Crystal record: ScIBr (P21/m)

The starting structure is a calculated one from the Alexandria database (agm005607488).

We optimised the atoms and lattice with plane-wave r2SCAN+D3(BJ) in our DFT code, keeping the symmetry. We then ran the hybrid HSE06+D3(BJ) (our DFT code) on the result. For comparison we relaxed it with rVV10 (our DFT code).

Computing times, on virtual CPUs of a shared AMD EPYC server
Method | k-points | One run
r2SCAN+D3(BJ) (our DFT code) | 5×9×5 | 42 s on 1 CPU
r2SCAN+D3(BJ) (GPAW) | 5×9×5 | not given
rVV10 (our DFT code) | 5×9×5 | 29 s on 1 CPU
mBEEF (VASP) | 5×9×5 | not given
r2SCAN (our DFT code) | 5×9×5 | 30 s on 1 CPU
HSE06+D3(BJ) (our DFT code) | 5×9×5 | 77 s on 4 CPUs
One run is the wall time to compute the 6-atom cell from scratch, at fixed geometry with those k-points, plus any analysis of its bands, orbitals and charges, which differs between methods.

The formation energy's elemental references include the Br2 molecule and the I2 molecule. HSE06+D3(BJ) tends to make a metal's bands too wide and its moments too large, so a GGA is often nearer to measurement. The density of states is a broadened average over interpolated bands, and can be 20% or more from the value at the Fermi level itself.

The crystal is monoclinic (P21/m). Its primitive cell in POSCAR format:
ScIBr
1.0
6.6794 0 0.1424
0 3.8955 0
-0.3017 0 6.8895
Sc Br I
2 2 2
Direct
0.2646 0.75 0.9968
0.7354 0.25 0.0032
0.589 0.75 0.2399
0.411 0.25 0.7601
0.9081 0.75 0.7396
0.0919 0.25 0.2604

Property | Method and value
Formation energy (eV/atom) | r2SCAN+D3(BJ) gives −1.731, rVV10 gives −1.626
Volume per atom (Å³) | r2SCAN+D3(BJ) gives 29.91, rVV10 gives 30.24
Bulk modulus (GPa) | rVV10 gives 23
Density of states at E_F (states/eV per atom) | r2SCAN+D3(BJ) gives 0.67, HSE06+D3(BJ) gives 0.48, rVV10 gives 0.76
Shear modulus (GPa) | rVV10 gives 12
Highest phonon at Γ (cm⁻¹) | rVV10 gives 251

It has no band gap in r2SCAN+D3(BJ), and the states at the Fermi level are mainly Sc d. It has none in HSE06+D3(BJ) either.

At 0 K, rVV10 finds no imaginary vibration at the zone centre.